Relaxed structures: CaPd2Ge2

Biaxial strain was applied to CaPd2Ge2 in the (001) plane. Positive strain is tensile. Indices refer to the conventional cell of the ordered crystal (I4/mmm). The atoms and the rest of the lattice relaxed, so that the only stress is the imposed one.

CaPd2Ge2 (I4/mmm), -1.5% biaxial strain in the (001) plane, relaxed in r2SCAN (VASP):
{"group": "I4/mmm", "cell": {"a": 4.225, "c": 10.368}, "sites": [["Ca", "2a", 0, 0, 0], ["Ge", "4e", 0, 0, 0.379], ["Pd", "4d", 0, 0.5, 0.25]]}

CaPd2Ge2 (I4/mmm), -1.5% biaxial strain in the (001) plane, relaxed in PBE (GPAW):
{"group": "I4/mmm", "cell": {"a": 4.289, "c": 10.364}, "sites": [["Ca", "2a", 0, 0, 0], ["Ge", "4e", 0, 0, 0.3775], ["Pd", "4d", 0, 0.5, 0.25]]}

CaPd2Ge2 (I4/mmm), -1.5% biaxial strain in the (001) plane, relaxed in PBEsol (VASP):
{"group": "I4/mmm", "cell": {"a": 4.191, "c": 10.326}, "sites": [["Ca", "2a", 0, 0, 0], ["Ge", "4e", 0, 0, 0.3792], ["Pd", "4d", 0, 0.5, 0.25]]}

CaPd2Ge2 (I4/mmm), +1.5% biaxial strain in the (001) plane, relaxed in r2SCAN (VASP):
{"group": "I4/mmm", "cell": {"a": 4.353, "c": 10.014}, "sites": [["Ca", "2a", 0, 0, 0], ["Ge", "4e", 0, 0, 0.3746], ["Pd", "4d", 0, 0.5, 0.25]]}

CaPd2Ge2 (I4/mmm), +1.5% biaxial strain in the (001) plane, relaxed in PBE (GPAW):
{"group": "I4/mmm", "cell": {"a": 4.42, "c": 9.995}, "sites": [["Ca", "2a", 0, 0, 0], ["Ge", "4e", 0, 0, 0.3728], ["Pd", "4d", 0, 0.5, 0.25]]}

CaPd2Ge2 (I4/mmm), +1.5% biaxial strain in the (001) plane, relaxed in PBEsol (VASP):
{"group": "I4/mmm", "cell": {"a": 4.318, "c": 9.972}, "sites": [["Ca", "2a", 0, 0, 0], ["Ge", "4e", 0, 0, 0.3748], ["Pd", "4d", 0, 0.5, 0.25]]}

CaPd2Ge2 (I4/mmm), +3% biaxial strain in the (001) plane, relaxed in r2SCAN (VASP):
{"group": "I4/mmm", "cell": {"a": 4.418, "c": 9.845}, "sites": [["Ca", "2a", 0, 0, 0], ["Ge", "4e", 0, 0, 0.3723], ["Pd", "4d", 0, 0.5, 0.25]]}

CaPd2Ge2 (I4/mmm), +3% biaxial strain in the (001) plane, relaxed in PBE (GPAW):
{"group": "I4/mmm", "cell": {"a": 4.485, "c": 9.815}, "sites": [["Ca", "2a", 0, 0, 0], ["Ge", "4e", 0, 0, 0.3705], ["Pd", "4d", 0, 0.5, 0.25]]}

CaPd2Ge2 (I4/mmm), +3% biaxial strain in the (001) plane, relaxed in PBEsol (VASP):
{"group": "I4/mmm", "cell": {"a": 4.382, "c": 9.801}, "sites": [["Ca", "2a", 0, 0, 0], ["Ge", "4e", 0, 0, 0.3723], ["Pd", "4d", 0, 0.5, 0.25]]}

CaPd2Ge2 (I4/mmm), +3% biaxial strain in the (001) plane, other dimensions held, relaxed in r2SCAN (VASP):
{"group": "I4/mmm", "cell": {"a": 4.418, "c": 10.198}, "sites": [["Ca", "2a", 0, 0, 0], ["Ge", "4e", 0, 0, 0.3722], ["Pd", "4d", 0, 0.5, 0.25]]}

CaPd2Ge2 (I4/mmm), +3% biaxial strain in the (001) plane, other dimensions held, relaxed in PBE (GPAW):
{"group": "I4/mmm", "cell": {"a": 4.485, "c": 10.179}, "sites": [["Ca", "2a", 0, 0, 0], ["Ge", "4e", 0, 0, 0.3706], ["Pd", "4d", 0, 0.5, 0.25]]}

CaPd2Ge2 (I4/mmm), +3% biaxial strain in the (001) plane, other dimensions held, relaxed in PBEsol (VASP):
{"group": "I4/mmm", "cell": {"a": 4.382, "c": 10.157}, "sites": [["Ca", "2a", 0, 0, 0], ["Ge", "4e", 0, 0, 0.3724], ["Pd", "4d", 0, 0.5, 0.25]]}
